Computed properties of Ca2LiCdGa6 (P-4m2)

This crystal was derived from CaZnGa3 (I-4m2) by replacing Zn by Li, then making a 1 + 1 superlattice of Li and Cd (001) planes.

We optimised the atoms and lattice with plane-wave r2SCAN in our DFT code, keeping the symmetry. We then ran the hybrid HISS (our DFT code) on the result. For comparison we relaxed it with PBEsol (our DFT code) and the machine-learned potential PET-MAD-S 1.6.

Computing times, on virtual CPUs of a shared AMD EPYC server
Method | k-points | One run
r2SCAN (our DFT code) | 7×7×3 | 55 s on 1 CPU
r2SCAN (GPAW) | 7×7×3 | not given
PBEsol (our DFT code) | 7×7×3 | 26 s on 1 CPU
revTPSS (VASP) | 7×7×3 | not given
OFR2 (VASP) | 7×7×3 | not given
HSE06 (our DFT code) | 7×7×3 | 71 s on 6 CPUs
HISS (our DFT code) | 7×7×3 | 77 s on 6 CPUs
PET-MAD-S 1.6 | n/a | under 1 s on 1 CPU
One run is the wall time to compute the 10-atom cell from scratch, at fixed geometry with those k-points, plus any analysis of its bands, orbitals and charges, which differs between methods.

HISS tends to make a metal's bands too wide and its moments too large, so a GGA is often nearer to measurement. HISS is a doubly range-separated hybrid on PBE, with exact exchange only at middle range. The density of states is a broadened average over interpolated bands, and can be 20% or more from the value at the Fermi level itself.

The crystal is tetragonal (P-4m2). Its primitive cell in POSCAR format:
Ca2LiCdGa6
1.0
4.2505 0 0
0 4.2505 0
0 0 11.1304
Ca Cd Li Ga
2 1 1 6
Direct
0 0 0.9955
0.5 0.5 0.5045
0.5 0 0.25
0 0.5 0.75
0 0.5 0.25
0.5 0 0.75
0.5 0.5 0.1026
0 0 0.6179
0 0 0.3974
0.5 0.5 0.8821

At 0 K, PBEsol finds no imaginary vibration at the zone centre.

Formation energy (eV/atom): r2SCAN gives −0.431, PBEsol gives −0.397, PET-MAD-S 1.6 gives −0.434
Volume per atom (Å³): r2SCAN gives 20.11, PBEsol gives 19.71, PET-MAD-S 1.6 gives 20.10
Bulk modulus (GPa): PBEsol gives 54, PET-MAD-S 1.6 gives 53
Density of states within 0.4 eV of E_F (states/eV per atom): r2SCAN gives 0.28, PBEsol gives 0.31, HISS gives 0.24
Shear modulus (GPa): PBEsol gives 32, PET-MAD-S 1.6 gives 34
Debye temperature from elasticity (K): PBEsol gives 305, PET-MAD-S 1.6 gives 313

It has no band gap in r2SCAN, and the states at the Fermi level are mainly Ga p. It has none in HSE06 or HISS either.